BaIrPtGa2 (P4/nmm)

The starting structure is a calculated one from the Open Quantum Materials Database.

Structure relaxed by r2SCAN in our DFT code. Also run on that structure: the hybrid HSE06 (our DFT code). Relaxed separately: PBEsol (our DFT code) and the machine-learned potential PET-OMat-S.

Computing times, on virtual CPUs of a shared AMD EPYC server
Method | k-points | One run
r2SCAN (our DFT code) | 7×7×3 | 48 s on 1 CPU
r2SCAN (VASP) | 7×7×3 | not given
PBEsol (our DFT code) | 7×7×3 | 27 s on 1 CPU
r2SCAN-L (VASP) | 7×7×3 | not given
r2SCAN+SOC (our DFT code) | 7×7×3 | 98 s on 2 CPUs
HSE06 (our DFT code) | 7×7×3 | 45 s on 6 CPUs
PET-OMat-S | n/a | under 1 s on 1 CPU
One run is the wall time to compute the 10-atom cell from scratch, at fixed geometry with those k-points, plus any analysis of its bands, orbitals and charges, which differs between methods.

HSE06 tends to make a metal's bands too wide and its moments too large, so a GGA is often nearer to measurement. The density of states is a broadened average over interpolated bands, and can be 20% or more from the value at the Fermi level itself.

{"space_group": "P4/nmm (No. 129, origin choice 1)", "abc_angstrom": [4.414, 4.414, 10.543], "angles": [90, 90, 90], "sites": [["Ga", "2b", 0, 0, 0.5], ["Ga", "2c", 0, 0.5, 0.1143], ["Ba", "2c", 0.5, 0, 0.2405], ["Ir", "2a", 0, 0, 0], ["Pt", "2c", 0, 0.5, 0.3741]]}

At 0 K, PBEsol finds no imaginary vibration at the zone centre.

Property | r2SCAN | HSE06 | PBEsol | PET-OMat-S
Formation energy (eV/atom) | −0.733 | n/a | −0.644 | −0.641
Volume per atom (Å³) | 20.54 | n/a | 19.99 | 21.27
Bulk modulus (GPa) | n/a | n/a | 104 | 78
Density of states at E_F (states/eV per atom) | 0.42 | 0.35 | 0.44 | n/a
Highest phonon at Γ (cm⁻¹) | n/a | n/a | 226 | 217

It has no band gap in r2SCAN. It has none in HSE06 either.